Crystal record: WGe2Ru (Fm-3m)

WGe2Ru was built from WMo2Ru (Fm-3m; itself made from Nb2WRu by substitution) by replacing Mo by Ge.

Method
We optimised the atoms and lattice with plane-wave PBE in Quantum ESPRESSO, keeping the symmetry. For comparison we relaxed it with the machine-learned potential MACE-MPA-0, SCAN (VASP) and AM05 (VASP).

Computing times, on virtual CPUs of a shared server
Method | k-points | One run
PBE (Quantum ESPRESSO) | 10×10×10 | 1.9 min on 2 CPUs
AM05 (VASP) | 10×10×10 | not given
SCAN (VASP) | 10×10×10 | not given
MACE-MPA-0 | n/a | under 1 s on 1 CPU
One run is the wall time to compute the 4-atom cell from scratch, at fixed geometry with those k-points, plus any analysis of its bands, orbitals and charges, which differs between methods.

The density of states is a broadened average over interpolated bands, and can be 20% or more from the value at the Fermi level itself. The Fermi velocity is from interpolated bands, which at times puts it 10 to 20% too low.

Structure
The crystal is cubic (Fm-3m). Its primitive cell in extended XYZ format, in Å:
4
Lattice="0 3.0898 3.0898 3.0898 0 3.0898 3.0898 3.0898 0" pbc="T T T"
Ge 1.545 1.545 1.545
Ge 4.635 4.635 4.635
Ru 3.09 3.09 3.09
W 0 0 0

Properties
Property | PBE | MACE-MPA-0 | SCAN | AM05
Formation energy (eV/atom) | 0.205 | 0.171 | 0.219 | 0.115
Volume per atom (Å³) | 14.75 | 14.69 | 14.12 | 14.19
Bulk modulus (GPa) | n/a | 221 | n/a | n/a
Density of states at E_F (states/eV per atom) | 1.19 | n/a | 1.04 | 1.09
Highest phonon at Γ (cm⁻¹) | 202 | 160 | n/a | n/a
Mean Fermi velocity (10⁵ m/s) | 3.4 | n/a | 3.8 | 3.7

It has no band gap in PBE, and the states at the Fermi level are mainly W d and Ru d.

Stability
At 0 K, PBE finds no imaginary vibration at the zone centre, though MACE-MPA-0 finds it unstable, with imaginary vibration in a supercell of 32 atoms (down to 54i cm⁻¹). In PBE it is unstable against its elements.